Relaxed structures: IrCoGeSi

Biaxial strain was applied to IrCoGeSi in the (001) plane. Positive strain is tensile. Indices refer to the conventional cell of the ordered crystal (P21). The atoms and the rest of the lattice relaxed, so that the only stress is the imposed one.

IrCoGeSi (P21), -3% biaxial strain in the (001) plane, relaxed in PBE (GPAW):
{"group": "P2_1", "cell": {"a": 4.566, "b": 4.518, "c": 5.06, "beta": 90.96}, "sites": [["Co", "2a", 0.3563, 0.1284, 0.6214], ["Ge", "2a", 0.1806, 0.6411, 0.5746], ["Ir", "2a", 0.1534, 0.8727, 0.1157], ["Si", "2a", 0.3535, 0.3579, 0.0792]]}

IrCoGeSi (P21), -1.5% biaxial strain in the (001) plane, relaxed in PBE (GPAW) (doubtful):
{"group": "P2_1", "cell": {"a": 4.637, "b": 4.588, "c": 4.896, "beta": 90.94}, "sites": [["Co", "2a", 0.3572, 0.1368, 0.6136], ["Ge", "2a", 0.1795, 0.6463, 0.5828], ["Ir", "2a", 0.1565, 0.866, 0.1087], ["Si", "2a", 0.3522, 0.3509, 0.0873]]}

IrCoGeSi (P21), +1.5% biaxial strain in the (001) plane, relaxed in PBE (GPAW):
{"group": "P2_1", "cell": {"a": 4.679, "b": 4.727, "c": 4.778, "beta": 90.84}, "sites": [["Co", "2a", 0.3903, 0.853, 0.6377], ["Ge", "2a", 0.4099, 0.3505, 0.8192], ["Ir", "2a", 0.1034, 0.6379, 0.1562], ["Si", "2a", 0.0946, 0.1585, 0.3504]]}

IrCoGeSi (P21), +3% biaxial strain in the (001) plane, relaxed in PBE (GPAW):
{"group": "P2_1", "cell": {"a": 4.625, "b": 4.797, "c": 4.849, "beta": 90.99}, "sites": [["Co", "2a", 0.3795, 0.861, 0.6236], ["Ge", "2a", 0.4067, 0.347, 0.8166], ["Ir", "2a", 0.1096, 0.6289, 0.1474], ["Si", "2a", 0.0932, 0.163, 0.35]]}

IrCoGeSi (P21), +3% biaxial strain in the (001) plane, other dimensions held, relaxed in PBE (GPAW):
{"group": "P2_1", "cell": {"a": 4.767, "b": 4.797, "c": 4.849, "beta": 90.92}, "sites": [["Co", "2a", 0.3614, 0.8793, 0.6117], ["Ge", "2a", 0.4093, 0.3418, 0.8131], ["Ir", "2a", 0.1212, 0.6173, 0.1375], ["Si", "2a", 0.0819, 0.1616, 0.3462]]}
